Relaxed structures: IrPd2

Films of IrPd2 with (010) faces were cut to different thicknesses. Each has the bulk's composition, and bare surfaces. The in-plane lattice was held at the bulk's, and all atoms relaxed.

The (010) surface of IrPd2 (Cmmm), 5.8 Å film, relaxed in PBEsol (VASP):
6
Lattice="3.8499 0 0 0 3.8543 0 0 0 16.9884" pbc="T T F"
Pd 1.925 0 6.519
Ir 0 1.927 6.68
Pd 0 0 8.494
Pd 1.925 1.927 8.494
Ir 0 1.927 10.309
Pd 1.925 0 10.469

The (010) surface of IrPd2 (Cmmm), 11.6 Å film, relaxed in PBEsol (VASP):
12
Lattice="3.8499 0 0 0 3.8543 0 0 0 22.7896" pbc="T T F"
Pd 1.925 0 6.494
Ir 0 1.927 6.69
Pd 0 0 8.492
Pd 1.925 1.927 8.501
Pd 1.925 0 10.442
Ir 0 1.927 10.466
Ir 0 0 12.324
Pd 1.925 1.927 12.347
Pd 1.925 0 14.288
Pd 0 1.927 14.297
Ir 0 0 16.099
Pd 1.925 1.927 16.295

The (010) surface of IrPd2 (Cmmm), 17.4 Å film, relaxed in PBEsol (VASP):
18
Lattice="3.8499 0 0 0 3.8543 0 0 0 28.5908" pbc="T T F"
Pd 1.925 0 6.5
Ir 0 1.927 6.689
Pd 0 0 8.496
Pd 1.925 1.927 8.499
Pd 1.925 0 10.438
Ir 0 1.927 10.474
Ir 0 0 12.312
Pd 1.925 1.927 12.354
Pd 1.925 0 14.295
Pd 0 1.927 14.295
Pd 1.925 1.927 16.237
Ir 0 0 16.279
Ir 0 1.927 18.117
Pd 1.925 0 18.152
Pd 0 0 20.095
Pd 1.925 1.927 20.092
Ir 0 1.927 21.902
Pd 1.925 0 22.09
